Relaxed structures: Rb4SeTe

One point defect at a time was put into Rb4SeTe: Se vacancy; Rb vacancy (4-fold site); Se-on-Te antisite. The perfect cell has 24 atoms. Its lattice was held, and the atoms relaxed.

A neutral Se vacancy in Rb4SeTe (R-3m), 24-atom cell, relaxed in r2SCAN (VASP):
{"group": "R-3m", "cell": {"a": 11.749, "c": 28.773}, "sites": [["Rb", "6c", 0, 0, 0.1223], ["Rb", "6c", 0, 0, 0.373], ["Rb", "18h", 0.0018, 0.5009, 0.1211], ["Rb", "18h", 0.0163, 0.5081, 0.3722], ["Se", "9e", 0, 0.5, 0], ["Te", "3b", 0, 0, 0.5], ["Te", "9d", 0, 0.5, 0.5]]}

A neutral Se vacancy in Rb4SeTe (R-3m), 24-atom cell, relaxed in PBEsol (GPAW):
{"group": "R-3m", "cell": {"a": 11.58, "c": 28.365}, "sites": [["Rb", "6c", 0, 0, 0.1226], ["Rb", "6c", 0, 0, 0.3732], ["Rb", "18h", 0.0018, 0.5009, 0.1213], ["Rb", "18h", 0.0162, 0.5081, 0.3723], ["Se", "9e", 0, 0.5, 0], ["Te", "3b", 0, 0, 0.5], ["Te", "9d", 0, 0.5, 0.5]]}

A neutral Rb vacancy (4-fold site) in Rb4SeTe (R-3m), 24-atom cell, spin-polarized, relaxed in r2SCAN (VASP):
{"group": "R3m", "cell": {"a": 11.749, "c": 28.773}, "sites": [["Rb", "3a", 0, 0, 0.1292], ["Rb", "3a", 0, 0, 0.6219], ["Rb", "3a", 0, 0, 0.8682], ["Rb", "9b", 0.0014, 0.5007, 0.8708], ["Rb", "9b", 0.0189, 0.5095, 0.1261], ["Rb", "9b", 0.168, 0.3359, 0.7139], ["Rb", "9b", 0.17, 0.3399, 0.9555], ["Se", "3a", 0, 0, 0.5063], ["Se", "9b", 0.1677, 0.3353, 0.8332], ["Te", "3a", 0, 0, 0.9992], ["Te", "9b", 0.17, 0.3399, 0.3325]]}

A neutral Rb vacancy (4-fold site) in Rb4SeTe (R-3m), 24-atom cell, spin-polarized, relaxed in PBEsol (GPAW):
{"group": "R3m", "cell": {"a": 11.58, "c": 28.365}, "sites": [["Rb", "3a", 0, 0, 0.1218], ["Rb", "3a", 0, 0, 0.3685], ["Rb", "3a", 0, 0, 0.629], ["Rb", "9b", 0.0012, 0.5006, 0.3712], ["Rb", "9b", 0.0191, 0.5095, 0.6256], ["Rb", "9b", 0.1675, 0.335, 0.2136], ["Rb", "9b", 0.1704, 0.3408, 0.4559], ["Se", "3a", 0, 0, 0.0057], ["Se", "9b", 0.1677, 0.3353, 0.3333], ["Te", "3a", 0, 0, 0.4993], ["Te", "9b", 0.17, 0.34, 0.8326]]}

A neutral Se-on-Te antisite in Rb4SeTe (R-3m), 24-atom cell, relaxed in r2SCAN (VASP):
{"group": "R-3m", "cell": {"a": 11.749, "c": 28.773}, "sites": [["Rb", "6c", 0, 0, 0.126], ["Rb", "6c", 0, 0, 0.379], ["Rb", "18h", 0.0017, 0.5008, 0.8712], ["Rb", "18h", 0.01, 0.505, 0.6221], ["Se", "3a", 0, 0, 0], ["Se", "3b", 0, 0, 0.5], ["Se", "9d", 0, 0.5, 0.5], ["Te", "9e", 0, 0.5, 0]]}

A neutral Se-on-Te antisite in Rb4SeTe (R-3m), 24-atom cell, relaxed in PBEsol (GPAW):
{"group": "R-3m", "cell": {"a": 11.58, "c": 28.365}, "sites": [["Rb", "6c", 0, 0, 0.1259], ["Rb", "6c", 0, 0, 0.3789], ["Rb", "18h", 0.0017, 0.5008, 0.8713], ["Rb", "18h", 0.0096, 0.5048, 0.6222], ["Se", "3a", 0, 0, 0], ["Se", "3b", 0, 0, 0.5], ["Se", "9d", 0, 0.5, 0.5], ["Te", "9e", 0, 0.5, 0]]}
